Pb5SnSe3S3 (P4/mmm)

This crystal was derived from Pb5SnS6 (P4/mmm; itself made from PbS by substitution) by making a 1 + 1 superlattice of S and Se (100) planes ({110} on the underlying cubic axes).

r2SCAN: meta-GGA DFT (our DFT code), gave the structure
HSE06: hybrid DFT (our DFT code), relaxed for itself
PBEsol: plane-wave DFT (our DFT code), relaxed for itself

Computing times, on virtual CPUs of a shared AMD EPYC server
Method | k-points | One run
r2SCAN (our DFT code) | 6×6×2 | 46 s on 1 CPU
r2SCAN (GPAW) | 6×6×2 | not given
PBEsol (our DFT code) | 6×6×2 | 30 s on 1 CPU
r2SCAN+rVV10+SOC (our DFT code) | 6×6×2 | 65 s on 8 CPUs
HSE06 (our DFT code) | 4×4×1 | 34 s on 2 CPUs
HISS (our DFT code) | 4×4×1 | 47 s on 2 CPUs
One run is the wall time to compute the 12-atom cell from scratch, at fixed geometry with those k-points, plus any analysis of its bands, orbitals and charges, which differs between methods. Semilocal runs correct the energies, forces and stresses of HSE06 (our DFT code) and HISS (our DFT code) for a coarse k-mesh, and a single run's time leaves them out.

Spin-orbit coupling is left out of the properties listed below, though the crystal holds Pb. The formation energy's elemental references include the S8 molecule. The HSE06 k-mesh is coarse, which can put its gap about 0.1 eV off.

Property | Method and value
Band gap (eV) | r2SCAN gives 0.09, HSE06 gives 0.25, PBEsol gives 0.00
Formation energy (eV/atom) | r2SCAN gives −0.628, HSE06 gives −0.540, PBEsol gives −0.524
Volume per atom (Å³) | r2SCAN gives 27.76, HSE06 gives 27.68, PBEsol gives 26.72
Bulk modulus (GPa) | PBEsol gives 57

The r2SCAN gap is so narrow that the bands may be crossed or inverted.

The polar vibrations of monochalcogenides of Ge, Sn or Pb are sensitive to the pseudopotential, the basis and, with a narrow gap or none, the k-mesh. Under one functional, two programs can differ on them by tens of cm⁻¹, and even on whether the cell is stable, so a difference between methods needn't come from the functional. At 0 K, PBEsol finds it unstable, with imaginary vibration at the zone centre (down to 48i cm⁻¹).

The crystal is tetragonal (P4/mmm). Its primitive cell in JSON:
{"lattice_angstrom": [[-4.2805, 0.0, 0.0], [0.0, 0.0, -4.2805], [0.0, -18.181, 0.0]], "species": ["Se", "Se", "Se", "S", "S", "S", "Sn", "Pb", "Pb", "Pb", "Pb", "Pb"], "fractional": [[0.0, 0.0, 0.0], [0.0, 0.0, 0.333], [0.0, 0.0, 0.667], [0.5, 0.5, 0.1631], [0.5, 0.5, 0.5], [0.5, 0.5, 0.8369], [0.5, 0.5, 0.0], [0.0, 0.0, 0.8349], [0.0, 0.0, 0.1651], [0.5, 0.5, 0.3326], [0.0, 0.0, 0.5], [0.5, 0.5, 0.6674]]}